Relaxed structures: GaS

In GaS, one S atom in 14 was replaced by Si, Ge or I. All runs used one cell of 28 atoms, in which the atoms and the lattice relaxed.

Si substituting for S in GaS (R-3m), 1 in 14, relaxed in r2SCAN+rVV10 (our DFT code):
{"group": "R3", "cell": {"a": 9.618, "c": 22.759}, "sites": [["Ga", "3a", 0, 0, 0.0538], ["Ga", "3a", 0, 0, 0.9476], ["Ga", "9b", 0.0425, 0.8068, 0.6141], ["Ga", "9b", 0.0466, 0.8088, 0.7206], ["Ga", "9b", 0.1339, 0.4157, 0.9429], ["Ga", "9b", 0.141, 0.4254, 0.0518], ["S", "3a", 0, 0, 0.7664], ["S", "9b", 0.0395, 0.8093, 0.9008], ["S", "9b", 0.0475, 0.8117, 0.431], ["S", "9b", 0.1432, 0.4369, 0.2342], ["S", "9b", 0.1448, 0.4297, 0.7673], ["Si", "3a", 0, 0, 0.2442]]}

Si substituting for S in GaS (R-3m), 1 in 14, relaxed in rVV10 (our DFT code):
{"group": "R3", "cell": {"a": 9.81, "c": 22.77}, "sites": [["Ga", "3a", 0, 0, 0.0541], ["Ga", "3a", 0, 0, 0.9465], ["Ga", "9b", 0.0432, 0.8071, 0.6137], ["Ga", "9b", 0.0462, 0.8084, 0.722], ["Ga", "9b", 0.1367, 0.4194, 0.9413], ["Ga", "9b", 0.142, 0.4264, 0.0525], ["S", "3a", 0, 0, 0.7682], ["S", "9b", 0.0398, 0.8092, 0.8996], ["S", "9b", 0.0477, 0.8118, 0.4331], ["S", "9b", 0.1434, 0.4368, 0.2333], ["S", "9b", 0.1448, 0.4304, 0.7685], ["Si", "3a", 0, 0, 0.2389]]}

Si substituting for S in GaS (R-3m), 1 in 14, relaxed in LDA (GPAW):
{"group": "R3", "cell": {"a": 9.559, "c": 22.119}, "sites": [["Ga", "3a", 0, 0, 0.0537], ["Ga", "3a", 0, 0, 0.9456], ["Ga", "9b", 0.0492, 0.2412, 0.614], ["Ga", "9b", 0.0516, 0.2497, 0.7251], ["Ga", "9b", 0.1398, 0.7088, 0.0532], ["Ga", "9b", 0.1422, 0.7137, 0.9445], ["S", "3a", 0, 0, 0.2301], ["S", "9b", 0.0394, 0.2294, 0.4352], ["S", "9b", 0.0475, 0.2357, 0.896], ["S", "9b", 0.1418, 0.7053, 0.7691], ["S", "9b", 0.1455, 0.7143, 0.2323], ["Si", "3a", 0, 0, 0.7622]]}

Ge substituting for S in GaS (R-3m), 1 in 14, relaxed in r2SCAN+rVV10 (our DFT code):
{"group": "R3", "cell": {"a": 9.628, "c": 22.757}, "sites": [["Ga", "3a", 0, 0, 0.0524], ["Ga", "3a", 0, 0, 0.9462], ["Ga", "9b", 0.049, 0.2415, 0.6147], ["Ga", "9b", 0.0523, 0.2541, 0.7235], ["Ga", "9b", 0.1396, 0.7083, 0.0526], ["Ga", "9b", 0.1419, 0.713, 0.946], ["Ge", "3a", 0, 0, 0.7563], ["S", "3a", 0, 0, 0.2338], ["S", "9b", 0.0387, 0.229, 0.4325], ["S", "9b", 0.0488, 0.2371, 0.8994], ["S", "9b", 0.1426, 0.7055, 0.766], ["S", "9b", 0.1451, 0.7142, 0.2356]]}

Ge substituting for S in GaS (R-3m), 1 in 14, relaxed in rVV10 (our DFT code):
{"group": "R3", "cell": {"a": 9.829, "c": 22.78}, "sites": [["Ga", "3a", 0, 0, 0.0534], ["Ga", "3a", 0, 0, 0.9458], ["Ga", "9b", 0.049, 0.2405, 0.6141], ["Ga", "9b", 0.0516, 0.251, 0.7251], ["Ga", "9b", 0.1399, 0.7088, 0.0529], ["Ga", "9b", 0.1415, 0.7125, 0.9447], ["Ge", "3a", 0, 0, 0.7627], ["S", "3a", 0, 0, 0.2319], ["S", "9b", 0.0388, 0.2288, 0.4332], ["S", "9b", 0.0481, 0.2363, 0.8982], ["S", "9b", 0.1424, 0.7054, 0.767], ["S", "9b", 0.1452, 0.7143, 0.2336]]}

Ge substituting for S in GaS (R-3m), 1 in 14, relaxed in LDA (GPAW):
{"group": "R3", "cell": {"a": 9.568, "c": 22.148}, "sites": [["Ga", "3a", 0, 0, 0.0535], ["Ga", "3a", 0, 0, 0.9454], ["Ga", "9b", 0.0493, 0.2415, 0.6139], ["Ga", "9b", 0.0525, 0.2531, 0.7249], ["Ga", "9b", 0.1392, 0.7079, 0.0533], ["Ga", "9b", 0.142, 0.7134, 0.9447], ["Ge", "3a", 0, 0, 0.7614], ["S", "3a", 0, 0, 0.2304], ["S", "9b", 0.0385, 0.2286, 0.4353], ["S", "9b", 0.0481, 0.2362, 0.8961], ["S", "9b", 0.1418, 0.7045, 0.7691], ["S", "9b", 0.1455, 0.7143, 0.2325]]}

I substituting for S in GaS (R-3m), 1 in 14, relaxed in r2SCAN+rVV10 (our DFT code):
{"group": "R3", "cell": {"a": 9.552, "c": 23.671}, "sites": [["Ga", "3a", 0, 0, 0.051], ["Ga", "3a", 0, 0, 0.9485], ["Ga", "9b", 0.0474, 0.2363, 0.6134], ["Ga", "9b", 0.0529, 0.2641, 0.7152], ["Ga", "9b", 0.1393, 0.7097, 0.0512], ["Ga", "9b", 0.1432, 0.7137, 0.9484], ["I", "3a", 0, 0, 0.7789], ["S", "3a", 0, 0, 0.2366], ["S", "9b", 0.0417, 0.233, 0.4304], ["S", "9b", 0.0494, 0.239, 0.9031], ["S", "9b", 0.1423, 0.7143, 0.236], ["S", "9b", 0.1426, 0.7113, 0.764]]}

I substituting for S in GaS (R-3m), 1 in 14, relaxed in rVV10 (our DFT code):
{"group": "R3", "cell": {"a": 9.821, "c": 23.517}, "sites": [["Ga", "3a", 0, 0, 0.0536], ["Ga", "3a", 0, 0, 0.9483], ["Ga", "9b", 0.0473, 0.2369, 0.6111], ["Ga", "9b", 0.0531, 0.2638, 0.7164], ["Ga", "9b", 0.1394, 0.7085, 0.0527], ["Ga", "9b", 0.1426, 0.7121, 0.9471], ["I", "3a", 0, 0, 0.7796], ["S", "3a", 0, 0, 0.2347], ["S", "9b", 0.0409, 0.2329, 0.4323], ["S", "9b", 0.0501, 0.2387, 0.9022], ["S", "9b", 0.1423, 0.7143, 0.2337], ["S", "9b", 0.1426, 0.7111, 0.7658]]}

I substituting for S in GaS (R-3m), 1 in 14, relaxed in LDA (GPAW):
{"group": "R3", "cell": {"a": 9.506, "c": 22.968}, "sites": [["Ga", "3a", 0, 0, 0.0521], ["Ga", "3a", 0, 0, 0.947], ["Ga", "9b", 0.0427, 0.8063, 0.6139], ["Ga", "9b", 0.0464, 0.8098, 0.7193], ["Ga", "9b", 0.1222, 0.4027, 0.9505], ["Ga", "9b", 0.1434, 0.4294, 0.0551], ["I", "3a", 0, 0, 0.2202], ["S", "3a", 0, 0, 0.7667], ["S", "9b", 0.0444, 0.8089, 0.8991], ["S", "9b", 0.0478, 0.8085, 0.4342], ["S", "9b", 0.1421, 0.4336, 0.2325], ["S", "9b", 0.1449, 0.428, 0.7667]]}
